Relaxed structures: Ca2SnO4

Biaxial strain was applied to Ca2SnO4 in the (001) plane. Positive strain is tensile. The atoms and the rest of the lattice relaxed, so that the only stress is the imposed one.

Ca2SnO4 (Pbam), -1.5% biaxial strain in the (001) plane, relaxed in HSE06 (VASP):
{"group": "Pbam", "cell": {"a": 5.66, "b": 9.61, "c": 3.296}, "sites": [["Ca", "4g", 0.0705, 0.3185, 0], ["O", "4g", 0.2272, 0.0482, 0], ["O", "4h", 0.1366, 0.8069, 0.5], ["Sn", "2b", 0, 0, 0.5]]}

Ca2SnO4 (Pbam), -1.5% biaxial strain in the (001) plane, relaxed in PBEsol (GPAW):
{"group": "Pbam", "cell": {"a": 5.651, "b": 9.523, "c": 3.296}, "sites": [["Ca", "4g", 0.072, 0.3183, 0], ["O", "4g", 0.2287, 0.0491, 0], ["O", "4h", 0.1374, 0.8045, 0.5], ["Sn", "2b", 0, 0, 0.5]]}

Ca2SnO4 (Pbam), -1.5% biaxial strain in the (001) plane, relaxed in r2SCAN (VASP):
{"group": "Pbam", "cell": {"a": 5.676, "b": 9.587, "c": 3.306}, "sites": [["Ca", "4g", 0.0712, 0.3183, 0], ["O", "4g", 0.2274, 0.0488, 0], ["O", "4h", 0.137, 0.8058, 0.5], ["Sn", "2b", 0, 0, 0.5]]}

Ca2SnO4 (Pbam), +1.5% biaxial strain in the (001) plane, relaxed in HSE06 (VASP):
{"group": "Pbam", "cell": {"a": 5.833, "b": 9.903, "c": 3.241}, "sites": [["Ca", "4g", 0.0698, 0.318, 0], ["O", "4g", 0.2259, 0.0472, 0], ["O", "4h", 0.1337, 0.8095, 0.5], ["Sn", "2b", 0, 0, 0.5]]}

Ca2SnO4 (Pbam), +1.5% biaxial strain in the (001) plane, relaxed in PBEsol (GPAW):
{"group": "Pbam", "cell": {"a": 5.823, "b": 9.813, "c": 3.238}, "sites": [["Ca", "4g", 0.071, 0.3178, 0], ["O", "4g", 0.2277, 0.0481, 0], ["O", "4h", 0.1346, 0.8072, 0.5], ["Sn", "2b", 0, 0, 0.5]]}

Ca2SnO4 (Pbam), +1.5% biaxial strain in the (001) plane, relaxed in r2SCAN (VASP):
{"group": "Pbam", "cell": {"a": 5.849, "b": 9.879, "c": 3.249}, "sites": [["Ca", "4g", 0.0702, 0.318, 0], ["O", "4g", 0.2264, 0.048, 0], ["O", "4h", 0.1342, 0.8085, 0.5], ["Sn", "2b", 0, 0, 0.5]]}

Ca2SnO4 (Pbam), +3% biaxial strain in the (001) plane, relaxed in HSE06 (VASP):
{"group": "Pbam", "cell": {"a": 5.919, "b": 10.049, "c": 3.219}, "sites": [["Ca", "4g", 0.0705, 0.3171, 0], ["O", "4g", 0.2246, 0.0467, 0], ["O", "4h", 0.1322, 0.8104, 0.5], ["Sn", "2b", 0, 0, 0.5]]}

Ca2SnO4 (Pbam), +3% biaxial strain in the (001) plane, relaxed in PBEsol (GPAW):
{"group": "Pbam", "cell": {"a": 5.909, "b": 9.958, "c": 3.215}, "sites": [["Ca", "4g", 0.0715, 0.317, 0], ["O", "4g", 0.2265, 0.0477, 0], ["O", "4h", 0.1331, 0.8082, 0.5], ["Sn", "2b", 0, 0, 0.5]]}

Ca2SnO4 (Pbam), +3% biaxial strain in the (001) plane, relaxed in r2SCAN (VASP):
{"group": "Pbam", "cell": {"a": 5.936, "b": 10.025, "c": 3.227}, "sites": [["Ca", "4g", 0.0706, 0.3173, 0], ["O", "4g", 0.2252, 0.0476, 0], ["O", "4h", 0.1328, 0.8095, 0.5], ["Sn", "2b", 0, 0, 0.5]]}

Ca2SnO4 (Pbam), +3% biaxial strain in the (001) plane, other dimensions held, relaxed in HSE06 (VASP):
{"group": "Pbam", "cell": {"a": 5.919, "b": 10.049, "c": 3.266}, "sites": [["Ca", "4g", 0.0707, 0.3165, 0], ["O", "4g", 0.2231, 0.0473, 0], ["O", "4h", 0.1331, 0.8108, 0.5], ["Sn", "2b", 0, 0, 0.5]]}

Ca2SnO4 (Pbam), +3% biaxial strain in the (001) plane, other dimensions held, relaxed in PBEsol (GPAW):
{"group": "Pbam", "cell": {"a": 5.909, "b": 9.958, "c": 3.264}, "sites": [["Ca", "4g", 0.0718, 0.3164, 0], ["O", "4g", 0.2251, 0.0482, 0], ["O", "4h", 0.1339, 0.8085, 0.5], ["Sn", "2b", 0, 0, 0.5]]}

Ca2SnO4 (Pbam), +3% biaxial strain in the (001) plane, other dimensions held, relaxed in r2SCAN (VASP):
{"group": "Pbam", "cell": {"a": 5.936, "b": 10.025, "c": 3.276}, "sites": [["Ca", "4g", 0.0709, 0.3166, 0], ["O", "4g", 0.2238, 0.0482, 0], ["O", "4h", 0.1336, 0.8099, 0.5], ["Sn", "2b", 0, 0, 0.5]]}
